Relaxed structures: La10Sn3Sb3

One point defect at a time was put into La10Sn3Sb3: Sn vacancy; La vacancy (next to 10 La, 3 Sb and 2 Sn). The perfect cell has 32 atoms. Its lattice was held, and the atoms relaxed.

La10Sn3Sb3 (P-62m), relaxed in r2SCAN (VASP):
{"group": "P-62m", "cell": {"a": 9.56, "c": 6.842}, "sites": [["La", "3f", 0, 0.2496, 0], ["La", "3g", 0, 0.7514, 0.5], ["La", "4h", "1/3", "2/3", 0.2564], ["Sb", "3g", 0, 0.3851, 0.5], ["Sn", "3f", 0, 0.6125, 0]]}

La10Sn3Sb3 (P-62m), relaxed in PBEsol (VASP):
{"group": "P-62m", "cell": {"a": 9.467, "c": 6.612}, "sites": [["La", "3f", 0, 0.7446, 0], ["La", "3g", 0, 0.2524, 0.5], ["La", "4h", "1/3", "2/3", 0.2603], ["Sb", "3g", 0, 0.6164, 0.5], ["Sn", "3f", 0, 0.3861, 0]]}

A neutral Sn vacancy in La10Sn3Sb3 (P-62m), 32-atom cell, relaxed in r2SCAN (VASP):
{"group": "Amm2", "cell": {"a": 13.684, "b": 16.559, "c": 9.56}, "sites": [["La", "2a", 0, 0, 0.2531], ["La", "2b", 0.5, 0, 0.2541], ["La", "4c", 0.2595, 0, 0.7492], ["La", "4d", 0, 0.1254, 0.8706], ["La", "4e", 0.5, 0.1261, 0.8741], ["La", "8f", 0.1313, 0.1691, 0.5007], ["La", "8f", 0.2477, 0.1244, 0.1252], ["La", "8f", 0.3696, 0.1683, 0.4998], ["Sb", "4c", 0.2446, 0, 0.388], ["Sb", "8f", 0.2487, 0.1916, 0.8075], ["Sn", "2b", 0.5, 0, 0.6132], ["Sn", "4d", 0, 0.1922, 0.1904], ["Sn", "4e", 0.5, 0.1927, 0.1941]]}

A neutral Sn vacancy in La10Sn3Sb3 (P-62m), 32-atom cell, relaxed in PBEsol (VASP):
{"group": "Amm2", "cell": {"a": 13.225, "b": 16.397, "c": 9.467}, "sites": [["La", "2a", 0, 0, 0.2572], ["La", "2b", 0.5, 0, 0.2591], ["La", "4c", 0.2572, 0, 0.7475], ["La", "4d", 0, 0.1271, 0.8667], ["La", "4e", 0.5, 0.1281, 0.8725], ["La", "8f", 0.1321, 0.1688, 0.4999], ["La", "8f", 0.2474, 0.1256, 0.1265], ["La", "8f", 0.3691, 0.168, 0.5007], ["Sb", "4c", 0.2465, 0, 0.387], ["Sb", "8f", 0.249, 0.1916, 0.8081], ["Sn", "2b", 0.5, 0, 0.615], ["Sn", "4d", 0, 0.1916, 0.1893], ["Sn", "4e", 0.5, 0.1923, 0.1941]]}

A neutral La vacancy (next to 10 La, 3 Sb and 2 Sn) in La10Sn3Sb3 (P-62m), 32-atom cell, relaxed in r2SCAN (VASP):
{"group": "Amm2", "cell": {"a": 13.684, "b": 16.559, "c": 9.56}, "sites": [["La", "2b", 0.5, 0, 0.7504], ["La", "4c", 0.253, 0, 0.2499], ["La", "4d", 0, 0.1281, 0.1194], ["La", "4e", 0.5, 0.1231, 0.1243], ["La", "8f", 0.1223, 0.1544, 0.5098], ["La", "8f", 0.2471, 0.1241, 0.8737], ["La", "8f", 0.3767, 0.1707, 0.4989], ["Sb", "2a", 0, 0, 0.3684], ["Sb", "2b", 0.5, 0, 0.3867], ["Sb", "4d", 0, 0.2005, 0.8114], ["Sb", "4e", 0.5, 0.1919, 0.8065], ["Sn", "4c", 0.2648, 0, 0.6099], ["Sn", "8f", 0.2464, 0.1939, 0.1936]]}

A neutral La vacancy (next to 10 La, 3 Sb and 2 Sn) in La10Sn3Sb3 (P-62m), 32-atom cell, relaxed in PBEsol (VASP):
{"group": "Amm2", "cell": {"a": 13.225, "b": 16.397, "c": 9.467}, "sites": [["La", "2b", 0.5, 0, 0.7498], ["La", "4c", 0.2525, 0, 0.2552], ["La", "4d", 0, 0.1311, 0.1224], ["La", "4e", 0.5, 0.125, 0.1266], ["La", "8f", 0.1202, 0.1543, 0.5093], ["La", "8f", 0.2479, 0.1273, 0.8704], ["La", "8f", 0.3781, 0.1708, 0.4982], ["Sb", "2a", 0, 0, 0.3643], ["Sb", "2b", 0.5, 0, 0.3884], ["Sb", "4d", 0, 0.2003, 0.8121], ["Sb", "4e", 0.5, 0.1913, 0.8068], ["Sn", "4c", 0.2645, 0, 0.6104], ["Sn", "8f", 0.2464, 0.1935, 0.1927]]}
